Computed properties of MnFeIr2Co2In2 (I222)

This crystal was built from MnFeIr2Co2Ga2 (P-4m2) by replacing Ga by In, then rearranging the Mn and In atoms into a pattern of space group I222.

How was it computed?
We optimised the atoms and lattice with plane-wave r2SCAN in VASP, keeping the symmetry. For comparison we relaxed it with PBEsol (VASP) and the machine-learned potential SevenNet-0.

Computing times, on virtual CPUs of a shared Intel Xeon server
Method | k-points | One run
r2SCAN (VASP) | 6×6×6 | not given
r2SCAN (GPAW) | 6×6×6 | 35 min on 8 CPUs
PBEsol (VASP) | 6×6×6 | not given
SevenNet-0 | n/a | under 1 s on 1 CPU
PBEsol+DMFT (w2dynamics) | 6×6×6 | not given
One run is the wall time to compute the 16-atom cell from scratch, at fixed geometry with those k-points, plus any analysis of its bands, orbitals and charges, which differs between methods. DMFT's k-points and times are for primitive cells, which can have fewer atoms, and one run covers its bands and all the iterations of its loop.

r2SCAN tends to overstate a metal's moments. The formation energy's elemental references include antiferromagnetic fcc Mn. The spins were started parallel, and another order may lie lower.

Where are the atoms?
data_MnFeIr2Co2In2
_symmetry_space_group_name_H-M 'I222'
_symmetry_Int_Tables_number 23
_cell_length_a 6.149
_cell_length_b 6.182
_cell_length_c 12.295
_cell_angle_alpha 90
_cell_angle_beta 90
_cell_angle_gamma 90
loop_
_atom_site_label
_atom_site_fract_x
_atom_site_fract_y
_atom_site_fract_z
Mn1 0 0 0
In1 0 0 0.5
Fe1 0.5 0 0.2498
Co1 0.2526 0.2357 0.1264
Mn2 0.5 0 0
In2 0 0.5 0
In3 0 0 0.2525
Ir1 0.247 0.2644 0.3749

What does the calculation predict?
Formation energy (eV/atom): r2SCAN gives −0.122, PBEsol gives 0.045, SevenNet-0 gives 0.001
Spin moment per atom (μB): r2SCAN gives 1.23, PBEsol gives 1.13
Volume per atom (Å³): r2SCAN gives 14.61, PBEsol gives 14.08, SevenNet-0 gives 14.57
Bulk modulus (GPa): SevenNet-0 gives 181

It has no band gap in r2SCAN, and the states at the Fermi level are mainly Co d and Ir d. Dynamical mean-field theory (PBEsol+DMFT in w2dynamics; U = 7.3 eV and J = 0.88 eV on Co d; U = 6.6 eV and J = 0.82 eV on Fe d; U = 6 eV and J = 0.76 eV on Mn d) describes the paramagnet at 600 K. Such results depend on U and J. The paramagnet is a bad metal, in which d electrons of Mn and Fe scatter too strongly to form quasiparticles, so it has no mass enhancement. It has unscreened d moments of up to 3.7 μB.

What is known of its stability?
At 0 K, SevenNet-0 finds no imaginary vibration in a supercell of 64 atoms. In r2SCAN another ordering, of space group P-4m2, lies 52 meV/atom lower.